Relaxed structures: BaZrPI

Films of BaZrPI with (11-20) faces were cut to different thicknesses. Each has the bulk's composition, and bare surfaces. Indices refer to the conventional cell of the ordered crystal (R3m). The in-plane lattice was held at the bulk's, and all atoms relaxed.

The (11-20) surface of BaZrPI (R3m), 4.1 Å film, relaxed in PBEsol (GPAW):
8
Lattice="8.1995 0.0002 0 -2.0141 6.7442 0 0 0 15.0342" pbc="T T F"
Ba 2.493 6.65 6.218
I 1.238 2.084 6.38
P 4.875 4.739 6.532
Zr 6.858 3.388 7.344
Zr 7.865 0.016 7.69
P 5.882 1.367 8.502
I 0.231 5.456 8.654
Ba 3.5 3.277 8.816

The (11-20) surface of BaZrPI (R3m), 6.1 Å film, relaxed in PBEsol (GPAW):
12
Lattice="8.1995 0.0002 0 -2.0141 6.7442 0 0 0 17.0683" pbc="T T F"
Ba 4.75 0.159 6.159
I 0.966 1.666 6.306
P 4.942 4.947 6.534
Zr 6.866 3.478 7.144
P 5.889 1.553 8.534
Ba 3.221 3.282 8.534
I 0.473 5.431 8.534
Zr 5.786 6.324 8.534
Zr 6.866 3.478 9.925
P 4.942 4.947 10.534
I 0.966 1.666 10.763
Ba 4.75 0.159 10.91

The (11-20) surface of BaZrPI (R3m), 8.1 Å film, relaxed in PBEsol (GPAW):
16
Lattice="8.1995 0.0002 0 -2.0141 6.7442 0 0 0 19.1025" pbc="T T F"
Ba 5.338 0.375 5.833
I 0.549 1.824 5.983
P 5.023 4.812 6.621
Zr 6.852 3.435 7.525
I 0.56 5.745 7.685
Ba 3.116 3.121 8.368
P 5.785 1.371 8.597
Zr 5.718 6.294 8.631
Zr 6.725 2.922 10.471
P 4.778 4.743 10.505
Ba 2.109 6.493 10.735
I 1.567 2.373 11.418
Zr 7.859 0.063 11.577
P 6.03 1.44 12.482
I -0.458 5.197 13.119
Ba 4.331 3.748 13.27
